Relaxed structures: TiS2

One point defect at a time was put into TiS2: Ti vacancy; S-on-Ti antisite; Cu interstitial. The perfect cell has 27 atoms. Its lattice was held, and the atoms relaxed.

A neutral Ti vacancy in TiS2 (P-3m1), 27-atom cell, relaxed in r2SCAN+D3(BJ) (doubtful: the cell, or its vacuum, may be too small for this result):
{"group": "C2/m", "cell": {"a": 12.829, "b": 10.209, "c": 8.197, "beta": 106.67}, "sites": [["S", "4i", 0.0535, 0.5, 0.7074], ["S", "4i", 0.1323, 0, 0.5293], ["S", "4i", 0.1742, 0, 0.1323], ["S", "8j", 0.0343, 0.1821, 0.7969], ["S", "8j", 0.1865, 0.3089, 0.5171], ["S", "8j", 0.1903, 0.3444, 0.1183], ["Ti", "4h", 0, 0.1598, 0.5], ["Ti", "4i", 0.1675, 0, 0.8465], ["Ti", "8j", 0.1799, 0.3364, 0.8172]]}

A neutral S-on-Ti antisite in TiS2 (P-3m1), 27-atom cell, relaxed in r2SCAN+D3(BJ):
{"group": "R-3m", "cell": {"a": 10.209, "c": 17.091}, "sites": [["S", "3a", 0, 0, 0], ["S", "18h", 0.1084, 0.2169, 0.9217], ["S", "18h", 0.1105, 0.2211, 0.5842], ["S", "18h", 0.1106, 0.2212, 0.2503], ["Ti", "6c", 0, 0, 0.3352], ["Ti", "18f", 0, 0.3371, 0]]}

A neutral S-on-Ti antisite in TiS2 (P-3m1), 27-atom cell, relaxed in PBE+D3(BJ):
{"group": "R-3m", "cell": {"a": 10.077, "c": 16.565}, "sites": [["S", "3a", 0, 0, 0], ["S", "18h", 0.1086, 0.2172, 0.9185], ["S", "18h", 0.1105, 0.2209, 0.2462], ["S", "18h", 0.1106, 0.2211, 0.5801], ["Ti", "6c", 0, 0, 0.3353], ["Ti", "18f", 0, 0.338, 0]]}

A neutral Cu interstitial in TiS2 (P-3m1), 27-atom cell, relaxed in r2SCAN+D3(BJ):
{"group": "R-3m", "cell": {"a": 10.209, "c": 17.091}, "sites": [["Cu", "3b", 0, 0, 0.5], ["S", "18h", 0.1094, 0.5547, 0.9161], ["S", "18h", 0.1103, 0.5551, 0.5847], ["S", "18h", 0.1108, 0.2215, 0.5845], ["Ti", "3a", 0, 0, 0], ["Ti", "6c", 0, 0, 0.3266], ["Ti", "18f", 0, 0.3337, 0]]}

A neutral Cu interstitial in TiS2 (P-3m1), 27-atom cell, relaxed in PBE+D3(BJ):
{"group": "R-3m", "cell": {"a": 10.077, "c": 16.565}, "sites": [["Cu", "3b", 0, 0, 0.5], ["S", "18h", 0.1086, 0.5543, 0.2479], ["S", "18h", 0.1097, 0.5549, 0.9123], ["S", "18h", 0.1106, 0.5553, 0.5805], ["Ti", "3a", 0, 0, 0], ["Ti", "6c", 0, 0, 0.3269], ["Ti", "18f", 0, 0.3336, 0]]}
